Relaxed structures: In3Te4

One point defect at a time was put into In3Te4: Te vacancy (6-fold site); Te interstitial. The perfect cell has 28 atoms. Its lattice was held, and the atoms relaxed.

In3Te4 (R-3m), relaxed in PBE+D3(BJ) (VASP):
{"group": "R-3m", "cell": {"a": 4.285, "c": 39.909}, "sites": [["In", "3a", 0, 0, 0], ["In", "6c", 0, 0, 0.4279], ["Te", "6c", 0, 0, 0.1317], ["Te", "6c", 0, 0, 0.2893]]}

A neutral Te vacancy (6-fold site) in In3Te4 (R-3m), 28-atom cell, relaxed in PBE+D3(BJ) (VASP):
{"group": "R3m", "cell": {"a": 8.571, "c": 39.909}, "sites": [["In", "3a", 0, 0, 0.4265], ["In", "3a", 0, 0, 0.5741], ["In", "3a", 0, 0, 0.9995], ["In", "9b", 0.0032, 0.5016, 0.5711], ["In", "9b", 0.0055, 0.5027, 0.9993], ["In", "9b", 0.1768, 0.3536, 0.7626], ["Te", "3a", 0, 0, 0.1377], ["Te", "3a", 0, 0, 0.2887], ["Te", "3a", 0, 0, 0.8663], ["Te", "9b", 0.0087, 0.5044, 0.7117], ["Te", "9b", 0.1684, 0.3367, 0.4632], ["Te", "9b", 0.1689, 0.3378, 0.6225], ["Te", "9b", 0.1694, 0.3388, 0.2018]]}

A neutral Te interstitial in In3Te4 (R-3m), 28-atom cell, relaxed in PBE+D3(BJ) (VASP):
29
Lattice="4.2853 7.4223 0 8.5705 0 0 0 -4.9482 -13.3029" pbc="T T T"
In 10.713 -1.157 -13.17
Te 6.428 -3.834 -11.806
Te 2.143 -3.799 -11.642
Te 4.347 0.002 -11.582
Te 8.508 0.002 -11.582
In 4.481 -2.701 -9.818
In 8.375 -2.701 -9.818
In 10.713 1.259 -9.716
In 6.428 1.195 -9.551
Te 2.143 -1.461 -8.605
Te 6.428 -1.371 -8.191
Te 4.264 2.407 -8.1
Te 8.592 2.407 -8.1
Te 2.143 0.01 -6.171
Te 4.89 -0.044 -5.252
Te 7.966 -0.044 -5.252
Te 10.713 3.524 -5.345
Te 6.428 3.83 -5.33
In 4.177 4.88 -3.823
In 8.679 4.88 -3.823
In 2.143 1.286 -3.466
In 6.428 1.661 -3.418
Te 6.428 6.068 -1.959
Te 10.713 6.106 -1.761
Te 4.217 2.507 -1.696
Te 8.639 2.507 -1.696
In 4.378 7.301 -0.144
In 8.478 7.301 -0.144
In 6.428 3.753 -0.012
